Relaxed structures: Cu3Bi

The crystal structure of Cu3Bi was changed from P63/mmc to I4/mmm or R-3m. The composition was held, and the atoms and the lattice relaxed within each structure's symmetry.

Cu3Bi (I4/mmm), unstable to distortion according to a learned potential, relaxed in PBEsol (VASP):
{"group": "I4/mmm", "cell": {"a": 3.944, "c": 7.918}, "sites": [["Bi", "2b", 0, 0, 0.5], ["Cu", "2a", 0, 0, 0], ["Cu", "4d", 0, 0.5, 0.25]]}

Cu3Bi (R-3m), relaxed in PBEsol (VASP):
{"group": "R-3m", "cell": {"a": 5.093, "c": 24.73}, "sites": [["Bi", "3b", 0, 0, 0.5], ["Bi", "6c", 0, 0, 0.3612], ["Cu", "3a", 0, 0, 0], ["Cu", "6c", 0, 0, 0.1674], ["Cu", "18h", 0.0011, 0.5006, 0.5819]]}
